Computed properties of InGa3P2Bi2 (P-4m2)

This crystal was built from InGa3P2As2 (P-4m2; itself made from GaAs by substitution) by replacing As by Bi.

How was it computed?
Structure relaxed by r2SCAN in the program VASP. Relaxed separately: PBEsol (VASP), the machine-learned potential PET-OMAD-S and LDA (GPAW).

Computing times, on virtual CPUs of a shared Intel Xeon server
Method | k-points | One run
r2SCAN (VASP) | 10×10×4 | not given
PBEsol (VASP) | 10×10×4 | not given
LDA (GPAW) | 10×10×4 | 2.2 min on 4 CPUs
mTASK (VASP) | 10×10×4 | not given
HSE06 (VASP) | 10×10×4 | not given
PET-OMAD-S | n/a | under 1 s on 1 CPU
One run is the wall time to compute the 8-atom cell from scratch, at fixed geometry with those k-points, plus any analysis of its bands, orbitals and charges, which differs between methods. HSE06 (VASP) takes its exact exchange from every second k-point along each axis.

The formation energy's elemental references include orthorhombic P. The density of states is a broadened average over interpolated bands, and can be 20% or more from the value at the Fermi level itself.

What does the calculation predict?
Formation energy (eV/atom): r2SCAN gives −0.133, PBEsol gives −0.039, PET-OMAD-S gives −0.063, LDA gives −0.057
Volume per atom (Å³): r2SCAN gives 26.96, PBEsol gives 26.68, PET-OMAD-S gives 26.56, LDA gives 26.07
Bulk modulus (GPa): PET-OMAD-S gives 53
Density of states at E_F (states/eV per atom): r2SCAN gives 0.09, PBEsol gives 0.17, LDA gives 0.14
Highest phonon at Γ (cm⁻¹): PBEsol gives 303, PET-OMAD-S gives 310

It has no band gap in r2SCAN. It has none in HSE06 either.

What is known of its stability?
At 0 K, PBEsol finds a vibration that is very soft or unstable.

Where are the atoms?
The crystal is tetragonal (P-4m2). Its primitive cell in extended XYZ format, in Å:
8
Lattice="4.2075 0 0 0 4.2075 0 0 0 12.1812" pbc="T T T"
P 0 2.104 1.253
P 2.104 0 10.928
Ga 0 0 9.663
Ga 2.104 2.104 0
Ga 0 0 2.519
Bi 2.104 0 4.191
Bi 0 2.104 7.991
In 2.104 2.104 6.091